Computed properties of In2AsAl2P5 (I-4m2)

This crystal was modelled from In2GaAl2P5 (I-4m2; itself made from InP by substitution) by replacing Ga by As.

The geometry is from r2SCAN (our DFT code, 500 eV cutoff) under symmetry constraints. Values from PBEsol (our DFT code) and the machine-learned potential MACE-MPA-0 follow a separate relaxation.

Computing times, on virtual CPUs of a shared AMD EPYC server
Method | k-points | One run
r2SCAN (our DFT code) | 7×7×7 | 73 s on 1 CPU
r2SCAN (VASP) | 7×7×7 | not given
PBEsol (our DFT code) | 7×7×7 | 45 s on 1 CPU
r2SCAN+SOC (our DFT code) | 7×7×7 | 1.8 min on 2 CPUs
rMGGAC (VASP) | 7×7×7 | not given
HSE06 (our DFT code) | 7×7×7 | 64 s on 8 CPUs
MACE-MPA-0 | n/a | under 1 s on 1 CPU
One run is the wall time to compute the 10-atom cell from scratch, at fixed geometry with those k-points, plus any analysis of its bands, orbitals and charges, which differs between methods.

The formation energy's elemental references include orthorhombic P. The density of states is a broadened average over interpolated bands, and can be 20% or more from the value at the Fermi level itself.

Property | r2SCAN | PBEsol | MACE-MPA-0
Formation energy (eV/atom) | −0.304 | −0.189 | −0.241
Volume per atom (Å³) | 22.72 | 22.42 | 23.60
Density of states at E_F (states/eV per atom) | 0.09 | 0.11 | n/a
Highest phonon at Γ (cm⁻¹) | n/a | 394 | 398

It has no band gap in r2SCAN. It has none in HSE06 either.

At 0 K, MACE-MPA-0 finds it unstable, with imaginary vibration at the zone centre (down to 27i cm⁻¹).

The crystal is tetragonal (I-4m2). Its primitive cell in JSON:
{"lattice_angstrom": [[0.0, -4.1666, 0.0], [-4.1666, 0.0, 0.0], [2.0833, -2.0833, -13.0889]], "species": ["Al", "Al", "P", "P", "P", "P", "P", "As", "In", "In"], "fractional": [[0.7974, 0.2026, 0.4052], [0.2026, 0.7974, 0.5948], [0.1554, 0.3446, 0.6892], [0.5421, 0.9579, 0.9159], [0.9579, 0.5421, 0.0841], [0.3446, 0.1554, 0.3108], [0.75, 0.75, 0.5], [0.0, 0.0, 0.0], [0.5991, 0.4009, 0.8018], [0.4009, 0.5991, 0.1982]]}